Relaxed structures: LiGaS2

Films of LiGaS2 with (11-20) faces were cut to different thicknesses. Each has the bulk's composition, and bare surfaces. Indices refer to the conventional cell of the ordered crystal (P3m1). The in-plane lattice was held at the bulk's, and all atoms relaxed.

The (11-20) surface of LiGaS2 (P3m1), 3.8 Å film, relaxed in PBEsol (GPAW):
8
Lattice="6.4288 0 0 0 6.5657 0 0 0 14.8955" pbc="T T F"
S 5.417 3.42 6.18
S 2.341 1.002 6.546
Li 6.418 1.461 7.039
Ga 3.514 2.871 7.039
Li 6.418 4.744 7.857
Ga 3.514 6.154 7.857
S 2.341 4.285 8.349
S 5.417 0.137 8.715

The (11-20) surface of LiGaS2 (P3m1), 7.6 Å film, relaxed in PBEsol (GPAW):
16
Lattice="6.4288 0 0 0 6.5657 0 0 0 18.6864" pbc="T T F"
S 5.473 3.469 6.032
S 2.399 1.047 6.581
Li 6.393 1.384 6.698
Ga 3.597 2.928 6.912
Li 6.207 4.373 8.153
Ga 3.357 6.505 8.34
S 2.4 4.304 8.384
S 5.555 0.064 8.457
S 5.555 3.347 10.229
S 2.4 1.021 10.302
Ga 3.357 3.223 10.346
Li 6.207 1.09 10.533
Ga 3.597 6.211 11.775
Li 6.393 4.667 11.988
S 2.399 4.329 12.105
S 5.473 0.186 12.654

The (11-20) surface of LiGaS2 (P3m1), 11.4 Å film, relaxed in PBEsol (GPAW):
24
Lattice="6.4288 0 0 0 6.5657 0 0 0 22.4773" pbc="T T F"
S 5.417 3.501 5.953
Li 6.356 1.412 6.555
S 2.365 1.087 6.668
Ga 3.599 2.948 6.938
Li 6.228 4.366 8.063
S 5.586 0.049 8.288
S 2.411 4.337 8.44
Ga 3.392 6.526 8.387
S 5.604 3.293 10.109
S 2.433 1.044 10.33
Li 6.252 1.029 10.332
Ga 3.427 3.237 10.319
S 2.433 4.327 12.147
Li 6.252 4.311 12.145
Ga 3.427 6.52 12.159
S 5.604 0.01 12.369
S 2.411 1.054 14.037
Ga 3.392 3.243 14.09
S 5.586 3.332 14.19
Li 6.228 1.083 14.414
Ga 3.599 6.231 15.539
S 2.365 4.37 15.81
Li 6.356 4.695 15.922
S 5.417 0.218 16.524

The (11-20) surface of LiGaS2 (P3m1), 15.2 Å film, relaxed in PBEsol (GPAW):
32
Lattice="6.4288 0 0 0 6.5657 0 0 0 26.2683" pbc="T T F"
S 5.339 3.527 5.909
Li 6.294 1.44 6.478
S 2.3 1.123 6.731
Ga 3.564 2.968 6.97
Li 6.21 4.386 7.997
S 5.556 0.061 8.203
Ga 3.371 6.543 8.413
S 2.386 4.356 8.49
S 5.599 3.296 10.032
Li 6.285 1.047 10.21
Ga 3.434 3.238 10.339
S 2.453 1.049 10.385
Li 6.304 4.283 12.055
S 2.476 4.339 12.205
Ga 3.505 6.524 12.199
S 5.685 6.536 12.201
S 2.476 1.056 14.063
Ga 3.505 3.241 14.069
S 5.685 3.253 14.068
Li 6.304 1 14.213
S 2.453 4.332 15.883
Ga 3.434 6.52 15.929
Li 6.285 4.329 16.058
S 5.599 0.013 16.236
S 2.386 1.073 17.778
Ga 3.371 3.26 17.856
S 5.556 3.344 18.066
Li 6.21 1.103 18.271
Ga 3.564 6.251 19.299
S 2.3 4.406 19.537
Li 6.294 4.722 19.791
S 5.339 0.244 20.359
